SrSn2S3 (P-3m1)

SrSn2S3 was derived from CaSn2S3 (P-3m1) by replacing Ca by Sr.

Method
r2SCAN: meta-GGA DFT (VASP), gave the structure
HSE06: hybrid DFT (VASP), at the r2SCAN geometry
PBEsol: plane-wave DFT (VASP), relaxed for itself
PET-MAD-S 1.6: machine-learned potential, relaxed for itself

Computing times, on virtual CPUs of a shared Intel Xeon server
Method | k-points | One run
r2SCAN (VASP) | 10×10×4 | not given
r2SCAN (GPAW) | 10×10×4 | 2.1 min on 6 CPUs
PBEsol (VASP) | 10×10×4 | not given
SCAN (GPAW) | 10×10×4 | 5.9 min on 2 CPUs
TM (VASP) | 10×10×4 | not given
HSE06 (VASP) | 10×10×4 | not given
PET-MAD-S 1.6 | n/a | under 1 s on 1 CPU
One run is the wall time to compute the 6-atom cell from scratch, at fixed geometry with those k-points, plus any analysis of its bands, orbitals and charges, which differs between methods. HSE06 (VASP) takes its exact exchange from every second k-point along each axis.

The formation energy's elemental references include the S8 molecule.

Structure
data_SrSn2S3
_symmetry_space_group_name_H-M 'P-3m1'
_symmetry_Int_Tables_number 164
_cell_length_a 4.187
_cell_length_b 4.187
_cell_length_c 10.244
_cell_angle_alpha 90
_cell_angle_beta 90
_cell_angle_gamma 120
loop_
_atom_site_label
_atom_site_fract_x
_atom_site_fract_y
_atom_site_fract_z
S1 0 0 0.5
S2 0.6667 0.3333 0.1715
Sr1 0 0 0
Sn1 0.3333 0.6667 0.3381

Sr has 6 S at 2.99 Å; Sn has 6 S at 2.93 to 2.96 Å.

Properties
Property | r2SCAN | HSE06 | PBEsol | PET-MAD-S 1.6
Band gap (eV) | 0.75 | 1.00 | 0.39 | n/a
Formation energy (eV/atom) | −1.050 | n/a | −0.995 | −1.086
Volume per atom (Å³) | 25.92 | n/a | 25.06 | 25.84
Bulk modulus (GPa) | n/a | n/a | 59 | 54
Harmonic-mean electron mass (m_e) | 0.247 | n/a | 0.203 | n/a
Harmonic-mean hole mass (m_e) | 0.24 | n/a | 0.21 | n/a
Shear modulus (GPa) | n/a | n/a | 32 | 31
Debye temperature from elasticity (K) | n/a | n/a | 295 | 292

In r2SCAN the gap is direct; the valence edge is mainly S p and Sn s; the conduction edge is mainly Sn p and S s.

Stability
At 0 K, PBEsol finds no imaginary vibration at the zone centre, though PET-MAD-S 1.6 finds a vibration that is very soft or unstable.